Relaxed structures: ScAlIn2O6

Biaxial strain was applied to ScAlIn2O6 in the (10-10) plane. Positive strain is tensile. Indices refer to the conventional cell of the ordered crystal (R3). The atoms and the rest of the lattice relaxed, so that the only stress is the imposed one.

ScAlIn2O6 (R3), relaxed in r2SCAN (VASP):
{"group": "R3", "cell": {"a": 5.28, "c": 14.014}, "sites": [["Al", "3a", 0, 0, 0.1512], ["In", "3a", 0, 0, 0.3657], ["In", "3a", 0, 0, 0.8603], ["O", "9b", 0.0264, 0.2983, 0.2427], ["O", "9b", 0.0469, 0.7124, 0.7497], ["Sc", "3a", 0, 0, 0.6454]]}

ScAlIn2O6 (R3), -1.2% biaxial strain in the (10-10) plane, relaxed in r2SCAN (VASP):
10
Lattice="4.6167 2.6087 1.5439 4.6167 -2.6083 1.5432 4.6122 -0.0004 -3.0735" pbc="T T T"
O 8.087 0.996 -1.747
O 5.874 -1.116 -1.41
O 5.877 1.761 -0.283
O 8.084 -1.987 0.004
In 1.916 -0.009 -0.006
Sc 4.911 -0.003 0.015
In 8.769 0.01 0.001
Al 11.755 0 0.018
O 5.868 -0.635 1.711
O 8.086 0.981 1.765

ScAlIn2O6 (R3), -1.2% biaxial strain in the (10-10) plane, relaxed in PBEsol (VASP):
10
Lattice="4.6073 2.6061 1.5421 4.6073 -2.6057 1.5416 4.6033 -0.0003 -3.0718" pbc="T T T"
O 8.077 0.992 -1.753
O 5.861 -1.112 -1.405
O 5.864 1.754 -0.285
O 8.074 -1.989 0.009
In 1.907 -0.009 -0.007
Sc 4.899 -0.003 0.014
In 8.745 0.01 0
Al 11.731 0 0.017
O 5.855 -0.63 1.705
O 8.075 0.986 1.764

ScAlIn2O6 (R3), +1.2% biaxial strain in the (10-10) plane, relaxed in r2SCAN (VASP):
10
Lattice="4.7253 2.6716 1.5035 4.7253 -2.6721 1.5045 4.7314 0.0006 -3.0269" pbc="T T T"
O 8.271 1.017 -1.724
O 6.01 -1.152 -1.4
O 6.005 1.805 -0.281
O 8.272 -2.023 -0.017
In 1.998 0.008 0.005
Sc 5.029 0.002 -0.017
In 9.009 -0.009 -0.004
Al 12.035 0 -0.023
O 6.013 -0.661 1.656
O 8.269 1.013 1.709

ScAlIn2O6 (R3), +1.2% biaxial strain in the (10-10) plane, relaxed in PBEsol (VASP):
10
Lattice="4.716 2.669 1.5025 4.716 -2.6694 1.5033 4.7215 0.0005 -3.0227" pbc="T T T"
O 8.26 1.014 -1.727
O 5.997 -1.149 -1.391
O 5.992 1.796 -0.281
O 8.261 -2.025 -0.011
In 1.989 0.008 0.006
Sc 5.016 0.002 -0.016
In 8.985 -0.009 -0.003
Al 12.009 0 -0.021
O 6 -0.656 1.65
O 8.258 1.02 1.71

ScAlIn2O6 (R3), +2.4% biaxial strain in the (10-10) plane, relaxed in r2SCAN (VASP):
10
Lattice="4.7788 2.7029 1.4815 4.7788 -2.7042 1.4839 4.7926 0.0013 -3.0087" pbc="T T T"
O 8.365 1.028 -1.717
O 6.079 -1.167 -1.399
O 6.069 1.827 -0.283
Al 12.175 0.001 -0.051
O 8.365 -2.043 -0.031
In 2.038 0.015 0.009
Sc 5.089 0.004 -0.036
In 9.128 -0.017 -0.011
O 6.085 -0.673 1.628
O 8.358 1.026 1.677

ScAlIn2O6 (R3), +2.4% biaxial strain in the (10-10) plane, relaxed in PBEsol (VASP):
10
Lattice="4.7697 2.7003 1.4814 4.7697 -2.7014 1.4834 4.7819 0.0011 -3.003" pbc="T T T"
O 8.354 1.025 -1.719
O 6.065 -1.165 -1.388
O 6.056 1.818 -0.283
O 8.355 -2.045 -0.024
In 2.029 0.015 0.01
Sc 5.076 0.004 -0.034
In 9.103 -0.018 -0.008
Al 12.149 0.001 -0.046
O 6.071 -0.669 1.622
O 8.348 1.034 1.679

ScAlIn2O6 (R3), +2.4% biaxial strain in the (10-10) plane, other dimensions held, relaxed in r2SCAN (VASP):
10
Lattice="4.7834 2.7035 1.5243 4.7834 -2.7035 1.5243 4.7834 0 -3.0486" pbc="T T T"
O 8.359 1.021 -1.724
O 6.073 -1.162 -1.41
O 6.07 1.832 -0.27
O 8.364 -2.042 -0.004
In 2.037 0.008 0.008
Sc 5.096 0.003 -0.01
In 9.128 -0.009 0.009
Al 12.178 0 -0.008
O 6.083 -0.673 1.68
O 8.362 1.022 1.729

ScAlIn2O6 (R3), +2.4% biaxial strain in the (10-10) plane, other dimensions held, relaxed in PBEsol (VASP):
10
Lattice="4.7738 2.7009 1.5228 4.7738 -2.7009 1.5228 4.7738 0 -3.0456" pbc="T T T"
O 8.348 1.018 -1.729
O 6.06 -1.159 -1.402
O 6.057 1.823 -0.271
O 8.353 -2.044 0.001
In 2.029 0.008 0.008
Sc 5.083 0.003 -0.011
In 9.104 -0.01 0.009
Al 12.152 0 -0.007
O 6.069 -0.668 1.673
O 8.352 1.029 1.729
